Orthorhombic KAsTe3 from first principles

KAsTe3 was built from CsPS3 (Immm) by replacing P by As, then replacing Cs by K, then replacing S by Te.

How was it computed?
The geometry is from r2SCAN (VASP, 520 eV cutoff) under symmetry constraints. Single-point runs followed with LDA (Quantum ESPRESSO). Values from PBEsol (GPAW) and the machine-learned potential MACE-MPA-0 follow a separate relaxation.

Computing times, on virtual CPUs of a shared Intel Xeon server
Method | k-points | One run
r2SCAN (VASP) | 6×6×6 | not given
r2SCAN (GPAW) | 6×6×6 | 4.7 min on 8 CPUs
PBEsol (GPAW) | 6×6×6 | 3.2 min on 8 CPUs
LDA (Quantum ESPRESSO) | 6×6×6 | not given
rSCAN (VASP) | 6×6×6 | not given
mBEEF (VASP) | 6×6×6 | not given
HSE06 (VASP) | 3×3×3 | not given
MACE-MPA-0 | n/a | under 1 s on 1 CPU
One run is the wall time to compute the 10-atom cell from scratch, at fixed geometry with those k-points, plus any analysis of its bands, orbitals and charges, which differs between methods.

The cell's proportions changed by 25% as it relaxed. A machine-learned potential finds that this structure, once disturbed, distorts and gains at least 58 meV per atom. The density of states is a broadened average over interpolated bands, and can be 20% or more from the value at the Fermi level itself.

Where are the atoms?
The crystal is orthorhombic (Immm). Its primitive cell in extended XYZ format, in Å:
10
Lattice="-4.0559 4.0387 5.5012 4.0559 -4.0387 5.5012 4.0559 4.0387 -5.5012" pbc="T T T"
As 0 0 3.743
As 0 0 7.26
Te 0 2.059 5.501
Te 4.056 1.98 0
Te 2.146 0 2.352
Te 1.91 4.039 3.149
Te 5.966 0 2.352
Te -1.91 4.039 3.149
K 0 2.001 0
K 0 6.077 0

What is known of its stability?
At 0 K, MACE-MPA-0 finds a vibration that is very soft or unstable.

What does the calculation predict?
Property | Method and value
Formation energy (eV/atom) | r2SCAN gives −0.278, PBEsol gives −0.196, MACE-MPA-0 gives −0.298
Volume per atom (Å³) | r2SCAN gives 36.05, PBEsol gives 33.31, MACE-MPA-0 gives 36.57
Density of states at E_F (states/eV per atom) | r2SCAN gives 0.45, PBEsol gives 0.44, LDA gives 0.54

It has no band gap in r2SCAN, and the states at the Fermi level are mainly Te p.